Bi6O8S (R-3)

The starting structure is a calculated one from the Alexandria database (agm003696420).

Method
We optimised the atoms and lattice with plane-wave PBEsol in our DFT code, keeping the symmetry. We then ran the hybrid HSE06 (VASP) on the result. For comparison we relaxed it with the machine-learned potential SevenNet-0 and r2SCAN (our DFT code).

Computing times, on virtual CPUs of a shared AMD EPYC server
Method | k-points | One run
PBEsol (our DFT code) | 5×5×5 | 42 s on 1 CPU
r2SCAN (our DFT code) | 5×5×5 | 41 s on 1 CPU
DD-r2SCANH (our DFT code) | 3×3×3 | 59 s on 2 CPUs
HSE06 (VASP) | 3×3×3 | not given
SevenNet-0 | n/a | under 1 s on 1 CPU
One run is the wall time to compute the 15-atom cell from scratch, at fixed geometry with those k-points, plus any analysis of its bands, orbitals and charges, which differs between methods. One run of DD-r2SCANH (our DFT code) leaves out the run for its permittivity.

Spin-orbit coupling is left out of the properties listed below, though the crystal holds Bi. The formation energy's elemental references include the S8 molecule.

Structure
{"space_group": "R-3 (No. 148, hexagonal axes)", "abc_angstrom": [6.744, 6.744, 20.001], "angles": [90, 90, 120], "sites": [["O", "6c", 0, 0, 0.3833], ["O", "18f", 0.3909, 0.0303, 0.203], ["S", "3a", 0, 0, 0], ["Bi", "18f", 0.0115, 0.3557, 0.0912]]}

Bi has 5 O at 2.13 to 2.56 and 1 S at 2.98 Å.

Properties
Property | Method and value
Band gap (eV) | PBEsol gives 1.88, HSE06 gives 2.85, r2SCAN gives 2.39
Formation energy (eV/atom) | PBEsol gives −1.139, SevenNet-0 gives −1.156, r2SCAN gives −1.179
Volume per atom (Å³) | PBEsol gives 17.51, SevenNet-0 gives 18.88, r2SCAN gives 18.69
Mean static permittivity | r2SCAN gives 32.6
Bulk modulus (GPa) | PBEsol gives 33, SevenNet-0 gives 19, r2SCAN gives 18
Harmonic-mean electron mass (m_e) | PBEsol gives 0.403, r2SCAN gives 0.494

In PBEsol the gap is indirect; the valence edge is mainly O p and S p.

Stability
At 0 K, PBEsol finds a vibration that is very soft or unstable, though r2SCAN finds no imaginary vibration at the zone centre.